CdGeI4 (C2/m)

CdGeI4 was modelled from CdGeBr4 (C2/m) by replacing Br by I.

How was it computed?
rev-vdW-DF2: plane-wave DFT (VASP), gave the structure
G0W0@HSE06: many-body GW (VASP), at the rev-vdW-DF2 geometry
r2SCAN+rVV10: meta-GGA DFT (VASP), relaxed for itself

Computing times, on virtual CPUs of a shared AMD EPYC server
Method | k-points | One run
rev-vdW-DF2 (VASP) | 7×4×7 | 2.5 min on 2 CPUs
r2SCAN+rVV10 (VASP) | 7×4×7 | 4.2 min on 4 CPUs
HSE06 (VASP) | 4×3×4 | 6.6 min on 16 CPUs
DD-PBE0 (VASP) | 4×3×4 | 5.3 min on 16 CPUs
G0W0@HSE06 (VASP) | 3×2×3 | 33 min on 16 CPUs
evGW0@PBEsol (VASP) | 3×2×3 | 28 min on 16 CPUs
One run is the wall time to compute the 6-atom cell from scratch, at fixed geometry with those k-points, plus any analysis of its bands, orbitals and charges, which differs between methods. One run of DD-PBE0 (VASP) leaves out the run for its permittivity.

The G0W0@HSE06 k-mesh misses a band edge, which was reached by a step of 0.39 eV along the rev-vdW-DF2 bands. Spin-orbit coupling is left out of the properties listed below, though the crystal holds I. The formation energy's elemental references include the I2 molecule.

Where are the atoms?
{"space_group": "C2/m (No. 12)", "abc_angstrom": [15.565, 4.259, 7.346], "angles": [90, 117.84, 90], "sites": [["Ge", "2d", 0, 0.5, 0.5], ["I", "4i", 0.128, 0, 0.461], ["I", "4i", 0.3728, 0, 0.0393], ["Cd", "2a", 0, 0, 0]]}

Cd has 6 I at 3.01 to 3.02 Å; Ge has 6 I at 3.02 Å.

What is known of its stability?
At 0 K, rev-vdW-DF2 finds no imaginary vibration at the zone centre.

What does the calculation predict?
Property | rev-vdW-DF2 | G0W0@HSE06 | r2SCAN+rVV10
Band gap (eV) | 1.82 | 3.24 | 2.19
Formation energy (eV/atom) | −0.752 | n/a | −0.761
Volume per atom (Å³) | 35.88 | n/a | 35.91
Bulk modulus (GPa) | 17 | n/a | 18
Shear modulus (GPa) | 9 | n/a | 9
Highest TO phonon at Γ (cm⁻¹) | 158 | n/a | 161

In rev-vdW-DF2 the gap is indirect; the valence edge is mainly I p; the conduction edge is mainly Cd s and I p. The self-consistent evGW0@PBEsol in the program VASP gives a band gap of 2.90 eV. BEEF-vdW in the program VASP disagrees on the volume per atom, giving 40.62 Å³.